Ba3IrMn2O9 (R-3m)

The starting structure is Materials Project mp-1228074.

VASP relaxed the atoms and the lattice in PBE+U, with PBE PAW potentials (O, Mn_pv, Ba_sv_GW, Ir), a 520 eV cutoff, Gaussian smearing of 0.05 eV, U = 3.9 eV on Mn d and 5×5×5 k-points along the computed cell's own vectors. r2SCAN was run once at that geometry, with no U, from the same starting spins. The spins are collinear and spin–orbit coupling is left out, so no moment has an orbital part. An atom's moment is the part within a sphere round it, so the atoms' moments needn't add up to the cell's. In a test, such moments on V to Ni lay typically 0.2 to 0.4 μB from measured ordered moments. In a test, a search of spin orders like the one below ended with antiparallel spins for three in four known antiferromagnets, and with parallel ones for seven in eight ferromagnets.

Computing times, on virtual CPUs of a shared server
Method | k-points | Work | Runs | Total CPU time
PBE+U (VASP) | 5×5×5 | 1 cell of 15 atoms, relaxed | 5 | 89 min
r2SCAN (VASP) | 5×5×5 | 1 cell of 15 atoms, fixed geometry | 1 | 34 min
A total includes any relaxation, mostly from another method's geometry, and further runs for band edges, spin states, other properties or references, whose cells and meshes can differ.

In a metal, r2SCAN tends to overstate moments. The PBE+U formation energy is against the pure elements, each relaxed by the same method but with no U on Mn. It includes the fitted corrections of Wang et al. (2021) that the Materials Project uses: −0.687 eV for each O and −1.668 eV for each Mn. In a test on known compounds, such values lay typically 0.05 eV per atom from measured enthalpies, and over 0.18 in one case of ten. It doesn't show whether the crystal is stable against other compounds.

The crystal is trigonal (R-3m). Its 15-atom cell in fractional coordinates:
a, b, c = 5.791, 5.791, 8.04 Å; α, β, γ = 111.11°, 90°, 120°
O 0.7103 0.96 0.6704
O 0.2497 0.96 0.6704
O 0.7103 0.4207 0.6704
O 0.2897 0.04 0.3296
O 0.7503 0.04 0.3296
O 0.2897 0.5793 0.3296
O 0 0.5 0
O 0.5 0 0
O 0.5 0.5 0
Mn 0.3782 0.7564 0.1346
Mn 0.6218 0.2436 0.8654
Ba 0 0 0
Ba 0.2201 0.4403 0.6604
Ba 0.7799 0.5597 0.3396
Ir 0.5 0 0.5

Spin moments in μB, in the same order of atoms:
PBE+U: 0.00 0.00 0.00 0.00 0.00 0.00 −0.03 −0.03 −0.03 3.72 3.72 0.00 0.00 0.00 0.34
r2SCAN: 0.08 0.08 0.08 0.08 0.08 0.08 0.06 0.06 0.06 3.38 3.38 0.00 0.00 0.00 1.00

Net spin moment of the 15-atom cell: PBE+U gives 7.94 μB, r2SCAN gives 8.73 μB
Formation energy: PBE+U gives −2.332 eV/atom
Volume: PBE+U gives 14.16 Å³ per atom

In PBE+U the state given has parallel spins, and no gap or one of under 0.1 eV. Its spins started with sizes of 5 μB on Mn and 1 μB on Ir. The crystal was first relaxed from a start with parallel spins, and one other pattern of signs was then tried at that geometry. The first state is the one given. The other had antiparallel spins that cancel, and lay 154 meV per atom of Mn above it. An order that wasn't tried may lie lower. The relaxation kept the symmetry of the atoms and their starting spins. Any distortions of under 0.02 Å were then averaged out. r2SCAN reached another spin state than PBE+U did.